Relaxed structures: Ti2TaWCo8

In Ti2TaWCo8, every W atom was replaced by Nb or Mo. Each began in the structure of Ti2TaWCo8, and the atoms and the lattice relaxed within its symmetry.

Ti2TaWCo8 (P3m1), spin-polarized, relaxed in PBE (GPAW):
{"group": "P3m1", "cell": {"a": 4.728, "c": 7.654}, "sites": [["Co", "1c", "2/3", "1/3", 0.2507], ["Co", "1c", "2/3", "1/3", 0.7491], ["Co", "3d", 0.0056, 0.5028, 0.9987], ["Co", "3d", 0.3272, 0.1636, 0.5008], ["Ta", "1a", 0, 0, 0.1801], ["Ti", "1b", "1/3", "2/3", 0.3176], ["Ti", "1b", "1/3", "2/3", 0.6908], ["W", "1a", 0, 0, 0.8132]]}
